Relaxed structures: Lu2InSn3O6

Biaxial strain was applied to Lu2InSn3O6 in the (010) plane. Positive strain is tensile. Indices refer to the conventional cell of the ordered crystal (C2/m). On the hexagonal axes of the simpler crystal in which Lu and In aren't told apart, (010) is of the type {11-20}. The atoms and the rest of the lattice relaxed, so that the only stress is the imposed one.

Lu2InSn3O6 (C2/m), relaxed in r2SCAN (our DFT code):
{"group": "C2/m", "cell": {"a": 5.773, "b": 9.993, "c": 7.061, "beta": 105.85}, "sites": [["In", "2a", 0, 0, 0], ["Lu", "4g", 0, 0.3333, 0], ["O", "4i", 0.1157, 0.5, 0.8378], ["O", "8j", 0.111, 0.1649, 0.8379], ["Sn", "2d", 0, 0.5, 0.5], ["Sn", "4h", 0, 0.1636, 0.5]]}

Lu2InSn3O6 (C2/m), relaxed in N12 (VASP):
{"group": "C2/m", "cell": {"a": 5.768, "b": 9.988, "c": 7.035, "beta": 105.91}, "sites": [["In", "2a", 0, 0, 0], ["Lu", "4g", 0, 0.3333, 0], ["O", "4i", 0.116, 0.5, 0.8386], ["O", "8j", 0.1111, 0.1649, 0.8387], ["Sn", "2d", 0, 0.5, 0.5], ["Sn", "4h", 0, 0.1638, 0.5]]}

Lu2InSn3O6 (C2/m), relaxed in r2SCAN+SOC (our DFT code):
{"group": "C2/m", "cell": {"a": 5.771, "b": 9.989, "c": 7.06, "beta": 105.83}, "sites": [["In", "2a", 0, 0, 0], ["Lu", "4g", 0, 0.3333, 0], ["O", "4i", 0.1156, 0.5, 0.8379], ["O", "8j", 0.1111, 0.165, 0.838], ["Sn", "2d", 0, 0.5, 0.5], ["Sn", "4h", 0, 0.1637, 0.5]]}

Lu2InSn3O6 (C2/m), relaxed in HSEsol+SOC (our DFT code):
{"group": "C2/m", "cell": {"a": 5.729, "b": 9.915, "c": 7.0, "beta": 105.86}, "sites": [["In", "2a", 0, 0, 0], ["Lu", "4g", 0, 0.3333, 0], ["O", "4i", 0.1167, 0.5, 0.8374], ["O", "8j", 0.1103, 0.1643, 0.8375], ["Sn", "2d", 0, 0.5, 0.5], ["Sn", "4h", 0, 0.1634, 0.5]]}

Lu2InSn3O6 (C2/m), -1% biaxial strain in the (010) plane, relaxed in r2SCAN (our DFT code):
{"group": "C2/m", "cell": {"a": 5.716, "b": 10.078, "c": 6.99, "beta": 105.85}, "sites": [["In", "2a", 0, 0, 0], ["Lu", "4g", 0, 0.3335, 0], ["O", "4i", 0.115, 0.5, 0.8381], ["O", "8j", 0.1093, 0.165, 0.838], ["Sn", "2d", 0, 0.5, 0.5], ["Sn", "4h", 0, 0.1637, 0.5]]}

Lu2InSn3O6 (C2/m), -1% biaxial strain in the (010) plane, relaxed in PBEsol (our DFT code):
{"group": "C2/m", "cell": {"a": 5.7, "b": 10.052, "c": 6.985, "beta": 105.81}, "sites": [["In", "2a", 0, 0, 0], ["Lu", "4g", 0, 0.3335, 0], ["O", "4i", 0.1139, 0.5, 0.8381], ["O", "8j", 0.1098, 0.1656, 0.838], ["Sn", "2d", 0, 0.5, 0.5], ["Sn", "4h", 0, 0.164, 0.5]]}

Lu2InSn3O6 (C2/m), -1% biaxial strain in the (010) plane, relaxed in HSE06 (our DFT code):
{"group": "C2/m", "cell": {"a": 5.727, "b": 10.1, "c": 6.986, "beta": 105.88}, "sites": [["In", "2a", 0, 0, 0], ["Lu", "4g", 0, 0.3335, 0], ["O", "4i", 0.1162, 0.5, 0.8381], ["O", "8j", 0.1089, 0.1645, 0.838], ["Sn", "2d", 0, 0.5, 0.5], ["Sn", "4h", 0, 0.1633, 0.5]]}

Lu2InSn3O6 (C2/m), -1% biaxial strain in the (010) plane, relaxed in HSEsol+SOC (our DFT code):
{"group": "C2/m", "cell": {"a": 5.672, "b": 10.004, "c": 6.93, "beta": 105.86}, "sites": [["In", "2a", 0, 0, 0], ["Lu", "4g", 0, 0.3335, 0], ["O", "4i", 0.1159, 0.5, 0.8377], ["O", "8j", 0.1086, 0.1645, 0.8376], ["Sn", "2d", 0, 0.5, 0.5], ["Sn", "4h", 0, 0.1635, 0.5]]}

Lu2InSn3O6 (C2/m), -2% biaxial strain in the (010) plane, relaxed in r2SCAN (our DFT code):
{"group": "C2/m", "cell": {"a": 5.658, "b": 10.169, "c": 6.919, "beta": 105.85}, "sites": [["In", "2a", 0, 0, 0], ["Lu", "4g", 0, 0.3337, 0], ["O", "4i", 0.1141, 0.5, 0.8384], ["O", "8j", 0.1075, 0.1652, 0.8381], ["Sn", "2d", 0, 0.5, 0.5], ["Sn", "4h", 0, 0.1638, 0.5]]}

Lu2InSn3O6 (C2/m), -2% biaxial strain in the (010) plane, relaxed in PBEsol (our DFT code):
{"group": "C2/m", "cell": {"a": 5.642, "b": 10.148, "c": 6.915, "beta": 105.81}, "sites": [["In", "2a", 0, 0, 0], ["Lu", "4g", 0, 0.3338, 0], ["O", "4i", 0.1129, 0.5, 0.8384], ["O", "8j", 0.1078, 0.1657, 0.8383], ["Sn", "2d", 0, 0.5, 0.5], ["Sn", "4h", 0, 0.1641, 0.5]]}

Lu2InSn3O6 (C2/m), -2% biaxial strain in the (010) plane, relaxed in HSE06 (our DFT code):
{"group": "C2/m", "cell": {"a": 5.67, "b": 10.193, "c": 6.916, "beta": 105.88}, "sites": [["In", "2a", 0, 0, 0], ["Lu", "4g", 0, 0.3337, 0], ["O", "4i", 0.1153, 0.5, 0.8385], ["O", "8j", 0.1071, 0.1646, 0.8382], ["Sn", "2d", 0, 0.5, 0.5], ["Sn", "4h", 0, 0.1635, 0.5]]}

Lu2InSn3O6 (C2/m), -2% biaxial strain in the (010) plane, relaxed in HSEsol+SOC (our DFT code):
{"group": "C2/m", "cell": {"a": 5.615, "b": 10.098, "c": 6.86, "beta": 105.86}, "sites": [["In", "2a", 0, 0, 0], ["Lu", "4g", 0, 0.3337, 0], ["O", "4i", 0.1148, 0.5, 0.8381], ["O", "8j", 0.1067, 0.1646, 0.8379], ["Sn", "2d", 0, 0.5, 0.5], ["Sn", "4h", 0, 0.1636, 0.5]]}

Lu2InSn3O6 (C2/m), -3% biaxial strain in the (010) plane, relaxed in r2SCAN (our DFT code):
{"group": "C2/m", "cell": {"a": 5.6, "b": 10.279, "c": 6.849, "beta": 105.85}, "sites": [["In", "2a", 0, 0, 0], ["Lu", "4g", 0, 0.3339, 0], ["O", "4i", 0.1129, 0.5, 0.839], ["O", "8j", 0.1054, 0.1653, 0.8385], ["Sn", "2d", 0, 0.5, 0.5], ["Sn", "4h", 0, 0.1642, 0.5]]}

Lu2InSn3O6 (C2/m), -3% biaxial strain in the (010) plane, relaxed in PBEsol (our DFT code):
{"group": "C2/m", "cell": {"a": 5.585, "b": 10.259, "c": 6.844, "beta": 105.81}, "sites": [["In", "2a", 0, 0, 0], ["Lu", "4g", 0, 0.334, 0], ["O", "4i", 0.1116, 0.5, 0.839], ["O", "8j", 0.1055, 0.1659, 0.8388], ["Sn", "2d", 0, 0.5, 0.5], ["Sn", "4h", 0, 0.1646, 0.5]]}

Lu2InSn3O6 (C2/m), -3% biaxial strain in the (010) plane, relaxed in N12 (VASP):
{"group": "C2/m", "cell": {"a": 5.595, "b": 10.266, "c": 6.824, "beta": 105.9}, "sites": [["In", "2a", 0, 0, 0], ["Lu", "4g", 0, 0.3339, 0], ["O", "4i", 0.1134, 0.5, 0.8397], ["O", "8j", 0.1054, 0.1652, 0.8392], ["Sn", "2d", 0, 0.5, 0.5], ["Sn", "4h", 0, 0.1644, 0.5]]}

Lu2InSn3O6 (C2/m), -3% biaxial strain in the (010) plane, relaxed in r2SCAN+SOC (our DFT code):
{"group": "C2/m", "cell": {"a": 5.598, "b": 10.278, "c": 6.848, "beta": 105.83}, "sites": [["In", "2a", 0, 0, 0], ["Lu", "4g", 0, 0.3339, 0], ["O", "4i", 0.1128, 0.5, 0.8391], ["O", "8j", 0.1055, 0.1653, 0.8386], ["Sn", "2d", 0, 0.5, 0.5], ["Sn", "4h", 0, 0.1644, 0.5]]}

Lu2InSn3O6 (C2/m), -3% biaxial strain in the (010) plane, relaxed in HSE06 (our DFT code):
{"group": "C2/m", "cell": {"a": 5.612, "b": 10.304, "c": 6.845, "beta": 105.88}, "sites": [["In", "2a", 0, 0, 0], ["Lu", "4g", 0, 0.3339, 0], ["O", "4i", 0.1142, 0.5, 0.8391], ["O", "8j", 0.1051, 0.1647, 0.8386], ["Sn", "2d", 0, 0.5, 0.5], ["Sn", "4h", 0, 0.1642, 0.5]]}

Lu2InSn3O6 (C2/m), -3% biaxial strain in the (010) plane, relaxed in HSEsol+SOC (our DFT code):
{"group": "C2/m", "cell": {"a": 5.557, "b": 10.215, "c": 6.79, "beta": 105.86}, "sites": [["In", "2a", 0, 0, 0], ["Lu", "4g", 0, 0.334, 0], ["O", "4i", 0.1135, 0.5, 0.8388], ["O", "8j", 0.1045, 0.1647, 0.8384], ["Sn", "2d", 0, 0.5, 0.5], ["Sn", "4h", 0, 0.1643, 0.5]]}

Lu2InSn3O6 (C2/m), -3% biaxial strain in the (010) plane, other dimensions held, relaxed in r2SCAN (our DFT code):
{"group": "C2/m", "cell": {"a": 5.6, "b": 9.993, "c": 6.849, "beta": 105.85}, "sites": [["In", "2a", 0, 0, 0], ["Lu", "4g", 0, 0.3337, 0], ["O", "4i", 0.1136, 0.5, 0.8366], ["O", "8j", 0.1071, 0.165, 0.8365], ["Sn", "2d", 0, 0.5, 0.5], ["Sn", "4h", 0, 0.1642, 0.5]]}

Lu2InSn3O6 (C2/m), -3% biaxial strain in the (010) plane, other dimensions held, relaxed in PBEsol (our DFT code):
{"group": "C2/m", "cell": {"a": 5.585, "b": 9.966, "c": 6.844, "beta": 105.81}, "sites": [["In", "2a", 0, 0, 0], ["Lu", "4g", 0, 0.3337, 0], ["O", "4i", 0.1126, 0.5, 0.8366], ["O", "8j", 0.1074, 0.1656, 0.8366], ["Sn", "2d", 0, 0.5, 0.5], ["Sn", "4h", 0, 0.1644, 0.5]]}

Lu2InSn3O6 (C2/m), -3% biaxial strain in the (010) plane, other dimensions held, relaxed in HSE06 (our DFT code):
{"group": "C2/m", "cell": {"a": 5.612, "b": 10.013, "c": 6.845, "beta": 105.88}, "sites": [["In", "2a", 0, 0, 0], ["Lu", "4g", 0, 0.3337, 0], ["O", "4i", 0.1148, 0.5, 0.8367], ["O", "8j", 0.1068, 0.1645, 0.8366], ["Sn", "2d", 0, 0.5, 0.5], ["Sn", "4h", 0, 0.1638, 0.5]]}

Lu2InSn3O6 (C2/m), -3% biaxial strain in the (010) plane, other dimensions held, relaxed in HSEsol+SOC (our DFT code):
{"group": "C2/m", "cell": {"a": 5.557, "b": 9.915, "c": 6.79, "beta": 105.86}, "sites": [["In", "2a", 0, 0, 0], ["Lu", "4g", 0, 0.3337, 0], ["O", "4i", 0.1144, 0.5, 0.8363], ["O", "8j", 0.1065, 0.1645, 0.8363], ["Sn", "2d", 0, 0.5, 0.5], ["Sn", "4h", 0, 0.164, 0.5]]}
